Relaxed structures: KNbO3

Biaxial strain was applied to KNbO3 in the (0001) plane. Positive strain is tensile. The atoms and the rest of the lattice relaxed, so that the only stress is the imposed one.

KNbO3 (R3m), -1% biaxial strain in the (0001) plane, relaxed in PBE (GPAW) (doubtful):
{"group": "R3m", "cell": {"a": 5.671, "c": 7.092}, "sites": [["K", "3a", 0, 0, 0.4976], ["Nb", "3a", 0, 0, 0.011], ["O", "9b", 0.168, 0.3361, 0.8117]]}

KNbO3 (R3m), -1% biaxial strain in the (0001) plane, relaxed in LDA (ABINIT):
{"group": "R3m", "cell": {"a": 5.541, "c": 6.917}, "sites": [["K", "3a", 0, 0, 0.4942], ["Nb", "3a", 0, 0, 0.0012], ["O", "9b", 0.0016, 0.5008, 0.4828]]}

KNbO3 (R3m), -1% biaxial strain in the (0001) plane, relaxed in SCAN (VASP):
{"group": "R3m", "cell": {"a": 5.616, "c": 7.015}, "sites": [["K", "3a", 0, 0, 0.4956], ["Nb", "3a", 0, 0, 0.0083], ["O", "9b", 0.167, 0.3339, 0.8133]]}

KNbO3 (R3m), +1% biaxial strain in the (0001) plane, relaxed in PBE (GPAW):
{"group": "R3m", "cell": {"a": 5.785, "c": 7.028}, "sites": [["K", "3a", 0, 0, 0.5014], ["Nb", "3a", 0, 0, 0.9869], ["O", "9b", 0.0066, 0.5033, 0.5227]]}

KNbO3 (R3m), +1% biaxial strain in the (0001) plane, relaxed in LDA (ABINIT):
{"group": "R3m", "cell": {"a": 5.653, "c": 6.815}, "sites": [["K", "3a", 0, 0, 0.5051], ["Nb", "3a", 0, 0, 0.9967], ["O", "9b", 0.0005, 0.5002, 0.5182]]}

KNbO3 (R3m), +1% biaxial strain in the (0001) plane, relaxed in SCAN (VASP):
{"group": "R3m", "cell": {"a": 5.73, "c": 6.94}, "sites": [["K", "3a", 0, 0, 0.5032], ["Nb", "3a", 0, 0, 0.9897], ["O", "9b", 0.004, 0.502, 0.5212]]}

KNbO3 (R3m), +2% biaxial strain in the (0001) plane, relaxed in PBE (GPAW):
{"group": "R3m", "cell": {"a": 5.842, "c": 7.005}, "sites": [["K", "3a", 0, 0, 0.5007], ["Nb", "3a", 0, 0, 0.9857], ["O", "9b", 0.0088, 0.5044, 0.5233]]}

KNbO3 (R3m), +2% biaxial strain in the (0001) plane, relaxed in LDA (ABINIT):
{"group": "R3m", "cell": {"a": 5.709, "c": 6.773}, "sites": [["K", "3a", 0, 0, 0.5045], ["Nb", "3a", 0, 0, 0.9954], ["O", "9b", 0.0019, 0.5009, 0.5188]]}

KNbO3 (R3m), +2% biaxial strain in the (0001) plane, relaxed in SCAN (VASP):
{"group": "R3m", "cell": {"a": 5.786, "c": 6.909}, "sites": [["K", "3a", 0, 0, 0.5026], ["Nb", "3a", 0, 0, 0.9887], ["O", "9b", 0.0059, 0.503, 0.5217]]}

KNbO3 (R3m), +2% biaxial strain in the (0001) plane, other dimensions held, relaxed in PBE (GPAW):
{"group": "R3m", "cell": {"a": 5.842, "c": 7.058}, "sites": [["K", "3a", 0, 0, 0.5002], ["Nb", "3a", 0, 0, 0.9851], ["O", "9b", 0.0091, 0.5045, 0.5237]]}

KNbO3 (R3m), +2% biaxial strain in the (0001) plane, other dimensions held, relaxed in LDA (ABINIT):
{"group": "R3m", "cell": {"a": 5.709, "c": 6.865}, "sites": [["K", "3a", 0, 0, 0.5035], ["Nb", "3a", 0, 0, 0.9938], ["O", "9b", 0.0025, 0.5012, 0.5197]]}

KNbO3 (R3m), +2% biaxial strain in the (0001) plane, other dimensions held, relaxed in SCAN (VASP):
{"group": "R3m", "cell": {"a": 5.786, "c": 6.975}, "sites": [["K", "3a", 0, 0, 0.502], ["Nb", "3a", 0, 0, 0.9876], ["O", "9b", 0.0063, 0.5032, 0.5223]]}
